Relaxed structures: Fe10CoNi

In Fe10CoNi, every Ni atom was replaced by Mn, Pd or Pt. Each began in the structure of Fe10CoNi, and the atoms and the lattice relaxed within its symmetry.

Fe10CoNi (P-1), spin-polarized, relaxed in PBEsol:
{"group": "P-1", "cell": {"a": 4.663, "b": 5.588, "c": 6.129, "alpha": 103.16, "beta": 110.36, "gamma": 107.45}, "sites": [["Co", "1h", 0.5, 0.5, 0.5], ["Fe", "2i", 0.0014, 0.4193, 0.6677], ["Fe", "2i", 0.0016, 0.7511, 0.0016], ["Fe", "2i", 0.0027, 0.9155, 0.6668], ["Fe", "2i", 0.4969, 0.1674, 0.1655], ["Fe", "2i", 0.499, 0.6648, 0.1674], ["Ni", "1f", 0.5, 0, 0.5]]}

Fe10MnCo (P-1), spin-polarized, relaxed in PBEsol:
{"group": "P-1", "cell": {"a": 4.625, "b": 5.584, "c": 6.078, "alpha": 103.32, "beta": 110.12, "gamma": 107.57}, "sites": [["Co", "1h", 0.5, 0.5, 0.5], ["Fe", "2i", 0.0003, 0.75, 0.0002], ["Fe", "2i", 0.001, 0.083, 0.3339], ["Fe", "2i", 0.0017, 0.5845, 0.3334], ["Fe", "2i", 0.4988, 0.6673, 0.167], ["Fe", "2i", 0.4999, 0.8333, 0.8313], ["Mn", "1f", 0.5, 0, 0.5]]}

Fe10MnCo (P-1), spin-polarized, relaxed in HSE06 (doubtful):
{"group": "P-1", "cell": {"a": 4.823, "b": 6.092, "c": 6.34, "alpha": 104.05, "beta": 110.57, "gamma": 107.94}, "sites": [["Co", "1h", 0.5, 0.5, 0.5], ["Fe", "2i", 0.0024, 0.5709, 0.3286], ["Fe", "2i", 0.0106, 0.9088, 0.6687], ["Fe", "2i", 0.0141, 0.756, 0.0155], ["Fe", "2i", 0.4865, 0.1727, 0.1619], ["Fe", "2i", 0.4932, 0.3408, 0.8231], ["Mn", "1f", 0.5, 0, 0.5]]}

Fe10CoPd (P-1), spin-polarized, relaxed in PBEsol:
{"group": "P-1", "cell": {"a": 4.723, "b": 5.672, "c": 6.211, "alpha": 103.12, "beta": 110.35, "gamma": 107.49}, "sites": [["Co", "1h", 0.5, 0.5, 0.5], ["Fe", "2i", 0.0028, 0.7514, 0.0027], ["Fe", "2i", 0.0099, 0.428, 0.6713], ["Fe", "2i", 0.0116, 0.9125, 0.6703], ["Fe", "2i", 0.4921, 0.17, 0.1578], ["Fe", "2i", 0.4983, 0.6579, 0.1635], ["Pd", "1f", 0.5, 0, 0.5]]}

Fe10CoPd (P-1), spin-polarized, relaxed in HSE06:
{"group": "P-1", "cell": {"a": 4.851, "b": 5.892, "c": 6.352, "alpha": 103.45, "beta": 110.35, "gamma": 107.57}, "sites": [["Co", "1h", 0.5, 0.5, 0.5], ["Fe", "2i", 0.0008, 0.4257, 0.6698], ["Fe", "2i", 0.0026, 0.7522, 0.0033], ["Fe", "2i", 0.0056, 0.9098, 0.6682], ["Fe", "2i", 0.4925, 0.1725, 0.1609], ["Fe", "2i", 0.4979, 0.6571, 0.1659], ["Pd", "1f", 0.5, 0, 0.5]]}

Fe10CoPt (P-1), spin-polarized, relaxed in PBEsol:
{"group": "P-1", "cell": {"a": 4.726, "b": 5.687, "c": 6.217, "alpha": 103.13, "beta": 110.37, "gamma": 107.49}, "sites": [["Co", "1h", 0.5, 0.5, 0.5], ["Fe", "2i", 0.0031, 0.7517, 0.003], ["Fe", "2i", 0.0096, 0.4278, 0.6714], ["Fe", "2i", 0.012, 0.9127, 0.6703], ["Fe", "2i", 0.493, 0.1703, 0.1583], ["Fe", "2i", 0.4978, 0.6576, 0.1627], ["Pt", "1f", 0.5, 0, 0.5]]}

Fe10CoPt (P-1), spin-polarized, relaxed in HSE06:
{"group": "P-1", "cell": {"a": 4.855, "b": 5.881, "c": 6.35, "alpha": 103.43, "beta": 110.26, "gamma": 107.47}, "sites": [["Co", "1h", 0.5, 0.5, 0.5], ["Fe", "2i", 0.0002, 0.4252, 0.6702], ["Fe", "2i", 0.0022, 0.7525, 0.0036], ["Fe", "2i", 0.0053, 0.9101, 0.6682], ["Fe", "2i", 0.4948, 0.1731, 0.1622], ["Fe", "2i", 0.4975, 0.6572, 0.1649], ["Pt", "1f", 0.5, 0, 0.5]]}
